Sr2TaNbO7 (Amm2)

Sr2TaNbO7 was built from Sr2Ta2O7 (Cmcm) by replacing 50% of the Ta by Nb in an ordered pattern.

Method
r2SCAN: meta-GGA DFT (VASP), gave the structure
HSE06: hybrid DFT (VASP), at the r2SCAN geometry
PBEsol: plane-wave DFT (VASP), relaxed for itself

Computing times, on virtual CPUs of a shared Intel Xeon server
Method | k-points | One run
r2SCAN (VASP) | 5×4×5 | 4.2 min on 8 CPUs
PBEsol (VASP) | 5×4×5 | 2.1 min on 8 CPUs
MS1 (VASP) | 5×4×5 | 3.7 min on 8 CPUs
HSE06 (VASP) | 3×2×3 | 17 min on 16 CPUs
One run is the wall time to compute the 22-atom cell from scratch, at fixed geometry with those k-points, plus any analysis of its bands, orbitals and charges, which differs between methods.

Structure
data_Sr2TaNbO7
_symmetry_space_group_name_H-M 'Amm2'
_symmetry_Int_Tables_number 38
_cell_length_a 5.712
_cell_length_b 3.966
_cell_length_c 27.292
_cell_angle_alpha 90
_cell_angle_beta 90
_cell_angle_gamma 90
loop_
_atom_site_label
_atom_site_fract_x
_atom_site_fract_y
_atom_site_fract_z
O1 0.251 0 0.0003
O2 0 0 0.5472
O3 0.5 0 0.453
O4 0 0 0.35
O5 0.5 0 0.6496
O6 0.2422 0 0.9007
O7 0.2571 0 0.0996
O8 0.2379 0 0.7934
O9 0.2617 0 0.2068
Sr1 0 0 0.7128
Sr2 0.5 0 0.2872
Sr3 0 0 0.4464
Sr4 0.5 0 0.5526
Nb1 0 0 0.8396
Ta1 0.5 0 0.1599
Nb2 0 0 0.0554
Ta2 0.5 0 0.9449

Ta has 6 O at 1.87 to 2.15 Å; Nb has 6 O at 1.85 to 2.17 Å.

Properties
Band gap (eV): r2SCAN gives 3.06, HSE06 gives 4.05, PBEsol gives 2.59
Formation energy (eV/atom): r2SCAN gives −3.304, PBEsol gives −3.102
Volume per atom (Å³): r2SCAN gives 14.05, PBEsol gives 13.90
Harmonic-mean electron mass (m_e): r2SCAN gives 0.768, PBEsol gives 0.682

In r2SCAN the valence edge is mainly O p; the conduction edge is mainly Nb d and Ta d.

Stability
At 0 K, the machine-learned potential SevenNet-l3i5 finds it unstable, with imaginary vibration at the zone centre (down to 42i cm⁻¹).